Relaxed structures: Y2PdInSn4

A uniaxial stress strained Y2PdInSn4 along [110]. Positive strain is tensile. The atoms and the rest of the lattice relaxed, so that the only stress is the imposed one.

Y2PdInSn4 (P4/mmm), -3% uniaxial strain along [110], relaxed in PBEsol (VASP):
{"group": "Cmmm", "cell": {"a": 6.312, "b": 6.586, "c": 8.723}, "sites": [["In", "2c", 0, 0.5, 0.5], ["Pd", "2b", 0, 0.5, 0], ["Sn", "8m", 0.25, 0.25, 0.2347], ["Y", "2a", 0, 0, 0], ["Y", "2d", 0, 0, 0.5]]}

Y2PdInSn4 (P4/mmm), -1.5% uniaxial strain along [110], relaxed in PBEsol (VASP):
{"group": "Cmmm", "cell": {"a": 6.41, "b": 6.547, "c": 8.688}, "sites": [["In", "2c", 0, 0.5, 0.5], ["Pd", "2b", 0, 0.5, 0], ["Sn", "8m", 0.25, 0.25, 0.2344], ["Y", "2a", 0, 0, 0], ["Y", "2d", 0, 0, 0.5]]}

Y2PdInSn4 (P4/mmm), +1.5% uniaxial strain along [110], relaxed in PBEsol (VASP):
{"group": "Cmmm", "cell": {"a": 6.47, "b": 6.605, "c": 8.612}, "sites": [["In", "2c", 0, 0.5, 0.5], ["Pd", "2b", 0, 0.5, 0], ["Sn", "8m", 0.25, 0.25, 0.234], ["Y", "2a", 0, 0, 0], ["Y", "2d", 0, 0, 0.5]]}

Y2PdInSn4 (P4/mmm), +3% uniaxial strain along [110], relaxed in PBEsol (VASP):
{"group": "Cmmm", "cell": {"a": 6.436, "b": 6.702, "c": 8.573}, "sites": [["In", "2c", 0, 0.5, 0.5], ["Pd", "2b", 0, 0.5, 0], ["Sn", "8m", 0.25, 0.25, 0.2338], ["Y", "2a", 0, 0, 0], ["Y", "2d", 0, 0, 0.5]]}

Y2PdInSn4 (P4/mmm), +3% uniaxial strain along [110], other dimensions held, relaxed in PBEsol (VASP):
{"group": "Cmmm", "cell": {"a": 6.507, "b": 6.702, "c": 8.651}, "sites": [["In", "2c", 0, 0.5, 0.5], ["Pd", "2b", 0, 0.5, 0], ["Sn", "8m", 0.25, 0.25, 0.2334], ["Y", "2a", 0, 0, 0], ["Y", "2d", 0, 0, 0.5]]}
